Relaxed structures: HfRu

In HfRu, every Hf atom was replaced by Ti or Ta. Each began in the structure of HfRu, and the atoms and the lattice relaxed within its symmetry.

HfRu (Pm-3m), relaxed in AM05 (VASP):
{"group": "Pm-3m", "cell": {"a": 3.199}, "sites": [["Hf", "1a", 0, 0, 0], ["Ru", "1b", 0.5, 0.5, 0.5]]}

TiRu (Pm-3m), held on the lattice of HfRu, relaxed in r2SCAN (VASP):
{"group": "Pm-3m", "cell": {"a": 3.225}, "sites": [["Ru", "1b", 0.5, 0.5, 0.5], ["Ti", "1a", 0, 0, 0]]}

TiRu (Pm-3m), held on the lattice of HfRu, relaxed in AM05 (VASP):
{"group": "Pm-3m", "cell": {"a": 3.199}, "sites": [["Ru", "1b", 0.5, 0.5, 0.5], ["Ti", "1a", 0, 0, 0]]}

TiRu (Pm-3m), held on the lattice of HfRu, relaxed in MS2 (GPAW):
{"group": "Pm-3m", "cell": {"a": 3.214}, "sites": [["Ru", "1b", 0.5, 0.5, 0.5], ["Ti", "1a", 0, 0, 0]]}

TiRu (Pm-3m), held on the lattice of HfRu, relaxed in optB88-vdW (CP2K):
{"group": "Pm-3m", "cell": {"a": 3.243}, "sites": [["Ru", "1b", 0.5, 0.5, 0.5], ["Ti", "1a", 0, 0, 0]]}
